Relaxed structures: InGa3Se4

One point defect at a time was put into InGa3Se4: Se vacancy (site 4 of 4); Se interstitial. The perfect cell has 32 atoms. Its lattice was held, and the atoms relaxed.

A neutral Se vacancy (site 4 of 4) in InGa3Se4 (P3m1), 32-atom cell, relaxed in PBE+D3(BJ) (GPAW):
{"group": "P3m1", "cell": {"a": 7.672, "c": 16.1}, "sites": [["Ga", "1b", "1/3", "2/3", 0.9177], ["Ga", "1c", "2/3", "1/3", 0.421], ["Ga", "1c", "2/3", "1/3", 0.5732], ["Ga", "3d", 0.154, 0.3081, 0.4216], ["Ga", "3d", 0.1636, 0.3273, 0.5764], ["Ga", "3d", 0.3333, 0.1667, 0.9149], ["In", "1b", "1/3", "2/3", 0.081], ["In", "3d", 0.3332, 0.1666, 0.0773], ["Se", "1a", 0, 0, 0.6533], ["Se", "1c", "2/3", "1/3", 0.1634], ["Se", "1c", "2/3", "1/3", 0.8425], ["Se", "3d", 0.0029, 0.5014, 0.3529], ["Se", "3d", 0.1648, 0.3296, 0.1653], ["Se", "3d", 0.1676, 0.3352, 0.8435], ["Se", "3d", 0.5004, 0.0008, 0.646]]}

A neutral Se interstitial in InGa3Se4 (P3m1), 32-atom cell, relaxed in PBE+D3(BJ) (GPAW):
33
Lattice="7.6721 0 0 -3.836 6.6442 0 0 0 16.0998" pbc="T T T"
Se 5.084 3.689 0.094
In 2.106 3.371 1.201
In 3.894 6.453 1.201
In 0.138 6.577 1.192
Se 1.989 1.069 2.444
In -1.781 3.247 2.462
Se 5.85 0.768 2.882
Se 0.34 4.528 2.878
Se 3.714 4.5 3.054
Se -0.009 2.22 5.728
Se 3.824 2.213 5.731
Se -1.924 5.547 5.732
Se 1.904 5.544 5.851
Ga 1.907 1.113 6.888
Ga 5.744 1.142 6.911
Ga -0.037 4.42 6.911
Ga 3.851 4.419 6.906
Ga 1.898 1.118 9.337
Ga 5.739 1.148 9.339
Ga -0.044 4.421 9.339
Ga 3.841 4.425 9.336
Se 1.895 5.549 10.409
Se -0.007 2.218 10.515
Se 3.809 2.219 10.506
Se -1.936 5.556 10.505
Se 3.696 4.511 13.224
Se 5.757 0.985 13.315
Se 0.104 4.492 13.318
Se 1.928 1.104 13.633
Ga 5.75 3.323 13.992
Ga 1.939 3.395 14.661
Ga 0.054 6.617 14.667
Ga 3.787 6.589 14.66
